Computed properties of SrCaAu4As4 (C2/m)

This crystal was modelled from SrCaNi4As4 (C2/m; itself made from SrNi2As2 by substitution) by replacing Ni by Au.

The geometry is from PBEsol (VASP, 450 eV cutoff) under symmetry constraints.

Computing times, on virtual CPUs of a shared server
Method | k-points | One run
PBEsol (VASP) | 8×8×4 | 2.4 min on 6 CPUs
rSCAN (VASP) | 8×8×4 | 7.5 min on 16 CPUs
One run is the wall time to compute the 10-atom cell from scratch, at fixed geometry with those k-points, plus any analysis of its bands, orbitals and charges, which differs between methods.

The density of states is a broadened average over interpolated bands, and can be 20% or more from the value at the Fermi level itself.

The crystal is monoclinic (C2/m). Its primitive cell in POSCAR format:
SrCaAu4As4
1.0
5.4219 -2.221 -0.1819
5.4219 2.221 -0.1819
-3.3829 0 8.9169
Ca Au As Sr
1 4 4 1
Direct
0 0 0
0.2192 0.2192 0.8307
0.7808 0.7808 0.1693
0.2211 0.2211 0.3168
0.7789 0.7789 0.6832
0.3752 0.3752 0.6425
0.6125 0.6125 0.857
0.3875 0.3875 0.143
0.6248 0.6248 0.3575
0 0 0.5

Property | PBEsol
Formation energy (eV/atom) | −0.492
Volume per atom (Å³) | 21.20
Density of states at E_F (states/eV per atom) | 0.19

It has no band gap in PBEsol. The machine-learned potential SevenNet-0 has no result, as it relaxes the crystal to another structure.